Relaxed structures: UIrGa5

A uniaxial stress strained UIrGa5 along [100]. Positive strain is tensile. The atoms and the rest of the lattice relaxed, so that the only stress is the imposed one.

UIrGa5 (P4/mmm), +0.5% uniaxial strain along [100], relaxed in r2SCAN:
{"group": "Pmmm", "cell": {"a": 4.311, "b": 4.332, "c": 6.664}, "sites": [["Ga", "1f", 0.5, 0.5, 0], ["Ga", "2r", 0, 0.5, 0.2982], ["Ga", "2s", 0.5, 0, 0.2978], ["Ir", "1c", 0, 0, 0.5], ["U", "1a", 0, 0, 0]]}

UIrGa5 (P4/mmm), +0.5% uniaxial strain along [100], relaxed in PBEsol:
{"group": "Pmmm", "cell": {"a": 4.286, "b": 4.308, "c": 6.632}, "sites": [["Ga", "1f", 0.5, 0.5, 0], ["Ga", "2r", 0, 0.5, 0.2963], ["Ga", "2s", 0.5, 0, 0.2959], ["Ir", "1c", 0, 0, 0.5], ["U", "1a", 0, 0, 0]]}

UIrGa5 (P4/mmm), +0.5% uniaxial strain along [100], relaxed in HSE06:
{"group": "Pmmm", "cell": {"a": 4.323, "b": 4.328, "c": 6.667}, "sites": [["Ga", "1f", 0.5, 0.5, 0], ["Ga", "2r", 0, 0.5, 0.2983], ["Ga", "2s", 0.5, 0, 0.2981], ["Ir", "1c", 0, 0, 0.5], ["U", "1a", 0, 0, 0]]}

UIrGa5 (P4/mmm), +1% uniaxial strain along [100], relaxed in r2SCAN:
{"group": "Pmmm", "cell": {"a": 4.31, "b": 4.354, "c": 6.652}, "sites": [["Ga", "1f", 0.5, 0.5, 0], ["Ga", "2r", 0, 0.5, 0.2984], ["Ga", "2s", 0.5, 0, 0.2977], ["Ir", "1c", 0, 0, 0.5], ["U", "1a", 0, 0, 0]]}

UIrGa5 (P4/mmm), +1% uniaxial strain along [100], relaxed in PBEsol:
{"group": "Pmmm", "cell": {"a": 4.286, "b": 4.329, "c": 6.619}, "sites": [["Ga", "1f", 0.5, 0.5, 0], ["Ga", "2r", 0, 0.5, 0.2965], ["Ga", "2s", 0.5, 0, 0.2958], ["Ir", "1c", 0, 0, 0.5], ["U", "1a", 0, 0, 0]]}

UIrGa5 (P4/mmm), +1% uniaxial strain along [100], relaxed in HSE06:
{"group": "Pmmm", "cell": {"a": 4.315, "b": 4.35, "c": 6.658}, "sites": [["Ga", "1f", 0.5, 0.5, 0], ["Ga", "2r", 0, 0.5, 0.2987], ["Ga", "2s", 0.5, 0, 0.2976], ["Ir", "1c", 0, 0, 0.5], ["U", "1a", 0, 0, 0]]}

UIrGa5 (P4/mmm), +1.5% uniaxial strain along [100], relaxed in r2SCAN:
{"group": "Pmmm", "cell": {"a": 4.31, "b": 4.376, "c": 6.64}, "sites": [["Ga", "1f", 0.5, 0.5, 0], ["Ga", "2r", 0, 0.5, 0.2985], ["Ga", "2s", 0.5, 0, 0.2976], ["Ir", "1c", 0, 0, 0.5], ["U", "1a", 0, 0, 0]]}

UIrGa5 (P4/mmm), +1.5% uniaxial strain along [100], relaxed in PBEsol:
{"group": "Pmmm", "cell": {"a": 4.286, "b": 4.351, "c": 6.607}, "sites": [["Ga", "1f", 0.5, 0.5, 0], ["Ga", "2r", 0, 0.5, 0.2967], ["Ga", "2s", 0.5, 0, 0.2957], ["Ir", "1c", 0, 0, 0.5], ["U", "1a", 0, 0, 0]]}

UIrGa5 (P4/mmm), +1.5% uniaxial strain along [100], relaxed in HSE06:
{"group": "Pmmm", "cell": {"a": 4.31, "b": 4.371, "c": 6.648}, "sites": [["Ga", "1f", 0.5, 0.5, 0], ["Ga", "2r", 0, 0.5, 0.2991], ["Ga", "2s", 0.5, 0, 0.2971], ["Ir", "1c", 0, 0, 0.5], ["U", "1a", 0, 0, 0]]}

UIrGa5 (P4/mmm), +1.5% uniaxial strain along [100], other dimensions held, relaxed in r2SCAN:
{"group": "Pmmm", "cell": {"a": 4.311, "b": 4.376, "c": 6.676}, "sites": [["Ga", "1f", 0.5, 0.5, 0], ["Ga", "2r", 0, 0.5, 0.2988], ["Ga", "2s", 0.5, 0, 0.2978], ["Ir", "1c", 0, 0, 0.5], ["U", "1a", 0, 0, 0]]}

UIrGa5 (P4/mmm), +1.5% uniaxial strain along [100], other dimensions held, relaxed in PBEsol:
{"group": "Pmmm", "cell": {"a": 4.287, "b": 4.351, "c": 6.644}, "sites": [["Ga", "1f", 0.5, 0.5, 0], ["Ga", "2r", 0, 0.5, 0.297], ["Ga", "2s", 0.5, 0, 0.2959], ["Ir", "1c", 0, 0, 0.5], ["U", "1a", 0, 0, 0]]}

UIrGa5 (P4/mmm), +1.5% uniaxial strain along [100], other dimensions held, relaxed in HSE06:
{"group": "Pmmm", "cell": {"a": 4.306, "b": 4.371, "c": 6.66}, "sites": [["Ga", "1f", 0.5, 0.5, 0], ["Ga", "2r", 0, 0.5, 0.2992], ["Ga", "2s", 0.5, 0, 0.2972], ["Ir", "1c", 0, 0, 0.5], ["U", "1a", 0, 0, 0]]}
